Relaxed structures: LaC2

Hydrostatic pressure was applied to LaC2. The atoms and the lattice relaxed at each pressure.

LaC2 (I4/mmm), at 4 GPa, relaxed in PBEsol (our DFT code):
{"group": "I4/mmm", "cell": {"a": 3.835, "c": 6.476}, "sites": [["C", "4e", 0, 0, 0.4002], ["La", "2a", 0, 0, 0]]}

LaC2 (I4/mmm), at 8 GPa, relaxed in PBEsol (our DFT code):
{"group": "I4/mmm", "cell": {"a": 3.787, "c": 6.43}, "sites": [["C", "4e", 0, 0, 0.3996], ["La", "2a", 0, 0, 0]]}

LaC2 (I4/mmm), at 12 GPa, relaxed in PBEsol (our DFT code):
{"group": "I4/mmm", "cell": {"a": 3.746, "c": 6.388}, "sites": [["C", "4e", 0, 0, 0.3991], ["La", "2a", 0, 0, 0]]}

LaC2 (I4/mmm), at 12 GPa, relaxed in PBE (GPAW):
{"group": "I4/mmm", "cell": {"a": 3.788, "c": 6.426}, "sites": [["C", "4e", 0, 0, 0.3996], ["La", "2a", 0, 0, 0]]}

LaC2 (I4/mmm), at 12 GPa, relaxed in r2SCAN (our DFT code):
{"group": "I4/mmm", "cell": {"a": 3.799, "c": 6.428}, "sites": [["C", "4e", 0, 0, 0.4003], ["La", "2a", 0, 0, 0]]}
